Crystal record: PbPtWO6 (P312)

This crystal was modelled from SrPtWO6 (P312) by replacing Sr by Pb.

The geometry is from HSE06 (our DFT code, 420 eV cutoff) under symmetry constraints. Values from r2SCAN (our DFT code), the hybrid r2SCAN0+SOC (our DFT code) and the machine-learned potential PET-OMAD-S follow a separate relaxation.

Computing times, on virtual CPUs of a shared AMD EPYC server
Method | k-points | One run
HSE06 (our DFT code) | 5×5×5 | 52 s on 2 CPUs
r2SCAN (our DFT code) | 5×5×5 | 25 s on 1 CPU
mBJ (VASP) | 5×5×5 | not given
r2SCAN0+SOC (our DFT code) | 3×3×3 | 2.9 min on 2 CPUs
PET-OMAD-S | n/a | under 1 s on 1 CPU
One run is the wall time to compute the 9-atom cell from scratch, at fixed geometry with those k-points, plus any analysis of its bands, orbitals and charges, which differs between methods. Semilocal runs correct the energies, forces and stresses of r2SCAN0+SOC (our DFT code) for a coarse k-mesh, and a single run's time leaves them out.

The r2SCAN0+SOC k-mesh misses a band edge, which was reached by a step of 0.36 eV along the r2SCAN bands. r2SCAN0 is a global hybrid on r2SCAN. r2SCAN0 typically makes a semiconductor's gap 0.7 eV too wide.

The crystal is trigonal (P312). Its primitive cell in extended XYZ format, in Å:
9
Lattice="5.2489 0 0 -2.6244 4.5457 0 0 0 5.357" pbc="T T T"
O 1.978 0.054 1.616
O 4.213 1.686 1.616
O 1.682 2.805 1.616
O 3.567 2.805 3.741
O 3.271 0.054 3.741
O 1.036 1.686 3.741
Pb 0 0 0
W 2.624 1.515 2.678
Pt 0 3.03 2.678

Pt has 6 O at 2.00 Å; Pb has 6 O at 2.55 Å; W has 6 O at 1.92 Å.

At 0 K, HSE06 finds no imaginary vibration at the zone centre.

Property | Method and value
Band gap (eV) | HSE06 gives 2.94, r2SCAN gives 2.02, r2SCAN0+SOC gives 3.57
Formation energy (eV/atom) | HSE06 gives −1.346, r2SCAN gives −1.508
Volume per atom (Å³) | HSE06 gives 14.20, r2SCAN gives 14.18, r2SCAN0+SOC gives 13.95, PET-OMAD-S gives 14.05
Bulk modulus (GPa) | PET-OMAD-S gives 102
Harmonic-mean electron mass (m_e) | r2SCAN gives 0.955
Harmonic-mean hole mass (m_e) | r2SCAN gives 0.66

In HSE06 the gap is indirect. mBJ in the program VASP disagrees on the harmonic-mean electron mass, giving 1.484 m_e. TASK in the program GPAW has no result, as it didn't converge within the allowed steps.